Crystal record: AuCoF3 (R-3c)

The starting structure is that of AgCuF3 (R-3c), with Cu replaced by Co, and Ag replaced by Au.

Method
VASP relaxed the atoms and the lattice in PBE+U, with PBE PAW potentials (F, Co, Au), a 520 eV cutoff, Gaussian smearing of 0.05 eV, U = 3.32 eV on Co d and 5×5×5 k-points along the computed cell's own vectors. r2SCAN was run once at that geometry, with no U, from the same starting spins. The spins are collinear and spin–orbit coupling is left out, so no moment has an orbital part. An atom's moment is the part within a sphere round it, so the atoms' moments needn't add up to the cell's. In a test, such moments on V to Ni lay typically 0.2 to 0.4 μB from measured ordered moments. In a test, a search of spin orders like the one below ended with antiparallel spins for three in four known antiferromagnets, and with parallel ones for seven in eight ferromagnets.

Computing times, on virtual CPUs of a shared Intel Xeon server
Method | k-points | Work | Runs | Total CPU time
PBE+U (VASP) | 5×5×5 | 1 cell of 10 atoms, relaxed | 5 | 4 h
r2SCAN (VASP) | 5×5×5 | 1 cell of 10 atoms, fixed geometry | 1 | 30 min
A total includes any relaxation, mostly from another method's geometry, and further runs for band edges, spin states, other properties or references, whose cells and meshes can differ.

The PBE+U formation energy is against the pure elements, each relaxed by the same method but with no U on Co. It includes the fitted corrections of Wang et al. (2021) that the Materials Project uses: −0.462 eV for each F and −1.638 eV for each Co. In a test on known compounds, such values lay typically 0.05 eV per atom from measured enthalpies, and over 0.18 in one case of ten. It doesn't show whether the crystal is stable against other compounds.

Structure
The crystal is trigonal, R-3c (No. 167, hexagonal axes), with a = 5.753 Å, c = 13.991 Å. These and the sites are of the conventional cell, and the computed one has 10 atoms.

Element | Site | Position | Spin moment in PBE+U (μB) | Spin moment in r2SCAN (μB)
F | 18e | 0, 0.4182, 1/4 | 0.05 | 0.06
Co | 6b | 0, 0, 0 | 2.82 | 2.79
Au | 6a | 0, 0, 1/4 | 0.01 | 0.01

Results
Property | Method and value
Net spin moment of the 10-atom cell | PBE+U gives 6.00 μB, r2SCAN gives 6.02 μB
Formation energy | PBE+U gives −1.526 eV/atom
Volume | PBE+U gives 13.37 Å³ per atom

In PBE+U the state given has parallel spins, and a gap at the computed k-points. Its spins started with sizes of 4 μB on Co. The crystal was first relaxed from a start with parallel spins, and two other patterns of signs were then tried at that geometry. The first state is the one given. The nearest other had antiparallel spins that cancel, and lay 14 meV per atom of Co above it. An order that wasn't tried may lie lower. The relaxation kept the symmetry of the atoms and their starting spins. Any distortions of under 0.02 Å were then averaged out.